Relaxed structures: Th3Tl5

In Th3Tl5, every Tl atom was replaced by Cd or In. Each began in the structure of Th3Tl5, and the atoms and the lattice relaxed within its symmetry.

Th3Cd5 (Cmcm), relaxed in PBEsol:
{"group": "Cmcm", "cell": {"a": 10.197, "b": 7.698, "c": 10.568}, "sites": [["Cd", "4c", 0, 0.0386, 0.25], ["Cd", "8f", 0, 0.3192, 0.0465], ["Cd", "8g", 0.2091, 0.2923, 0.25], ["Th", "4c", 0, 0.3658, 0.75], ["Th", "8e", 0.2023, 0, 0]]}

Th3In5 (Cmcm), relaxed in r2SCAN:
{"group": "Cmcm", "cell": {"a": 10.296, "b": 8.288, "c": 10.415}, "sites": [["In", "4c", 0, 0.0203, 0.25], ["In", "8f", 0, 0.3087, 0.0511], ["In", "8g", 0.2085, 0.285, 0.25], ["Th", "4c", 0, 0.366, 0.75], ["Th", "8e", 0.2057, 0, 0]]}

Th3In5 (Cmcm), relaxed in PBEsol:
{"group": "Cmcm", "cell": {"a": 10.152, "b": 8.21, "c": 10.279}, "sites": [["In", "4c", 0, 0.0113, 0.75], ["In", "8f", 0, 0.3035, 0.5498], ["In", "8g", 0.2105, 0.2813, 0.75], ["Th", "4c", 0, 0.3756, 0.25], ["Th", "8e", 0.2086, 0, 0]]}

Th3Cd5 (Cmcm), held on the lattice of Th3Tl5, relaxed in r2SCAN:
{"group": "Cmcm", "cell": {"a": 10.363, "b": 8.404, "c": 10.469}, "sites": [["Cd", "4c", 0, 0.0252, 0.25], ["Cd", "8f", 0, 0.3144, 0.0522], ["Cd", "8g", 0.2069, 0.2858, 0.25], ["Th", "4c", 0, 0.3656, 0.75], ["Th", "8e", 0.2025, 0, 0]]}

Th3Cd5 (Cmcm), held on the lattice of Th3Tl5, relaxed in PBEsol:
{"group": "Cmcm", "cell": {"a": 10.239, "b": 8.313, "c": 10.342}, "sites": [["Cd", "4c", 0, 0.0156, 0.75], ["Cd", "8f", 0, 0.3073, 0.5508], ["Cd", "8g", 0.2082, 0.2813, 0.75], ["Th", "4c", 0, 0.3766, 0.25], ["Th", "8e", 0.2068, 0, 0]]}
